Tetragonal Mo3Mn5 from first principles

Mo3Mn5 was modelled from V3Cr5 (P4/mmm) by replacing V by Mo, then replacing Cr by Mn.

How was it computed?
PBEsol: plane-wave DFT (Quantum ESPRESSO), gave the structure
PET-OMat-S: machine-learned potential, relaxed for itself
LDA: plane-wave DFT (VASP), relaxed for itself
LDA (VWN): all-electron DFT (FLEUR), at the PBEsol geometry

Computing times, on virtual CPUs of a shared Intel Xeon server
Method | k-points | One run
PBEsol (Quantum ESPRESSO) | 12×12×3 | 6.3 min on 8 CPUs
LDA (VASP) | 12×12×3 | not given
LDA (VWN) (FLEUR) | 12×12×3 | not given
r2SCAN (VASP) | 12×12×3 | not given
MVS (VASP) | 12×12×3 | not given
PET-OMat-S | n/a | under 1 s on 1 CPU
One run is the wall time to compute the 8-atom cell from scratch, at fixed geometry with those k-points, plus any analysis of its bands, orbitals and charges, which differs between methods.

The formation energy's elemental references include antiferromagnetic fcc Mn. The density of states is a broadened average over interpolated bands, and can be 20% or more from the value at the Fermi level itself. The spins were started parallel, and another order may lie lower.

Where are the atoms?
data_Mo3Mn5
_symmetry_space_group_name_H-M 'P4/mmm'
_symmetry_Int_Tables_number 123
_cell_length_a 2.963
_cell_length_b 2.963
_cell_length_c 11.434
_cell_angle_alpha 90
_cell_angle_beta 90
_cell_angle_gamma 90
loop_
_atom_site_label
_atom_site_fract_x
_atom_site_fract_y
_atom_site_fract_z
Mo1 0 0 0
Mo2 0.5 0.5 0.3683
Mn1 0 0 0.5
Mn2 0 0 0.2505
Mn3 0.5 0.5 0.1252

What does the calculation predict?
Formation energy (eV/atom): PBEsol gives 0.121, PET-OMat-S gives 0.104, LDA gives 0.154
Spin moment per atom (μB): PBEsol gives 0.64, LDA gives 0.52, LDA (VWN) gives 0.57
Volume per atom (Å³): PBEsol gives 12.55, PET-OMat-S gives 13.05, LDA gives 12.18
Bulk modulus (GPa): PET-OMat-S gives 167
Density of states at E_F (states/eV per atom): PBEsol gives 1.33, LDA gives 1.55, LDA (VWN) gives 1.46

It has no band gap in PBEsol, and the states at the Fermi level are mainly Mn d.

What is known of its stability?
At 0 K, PET-OMat-S finds no imaginary vibration in a supercell of 32 atoms. In PBEsol it is unstable against its elements.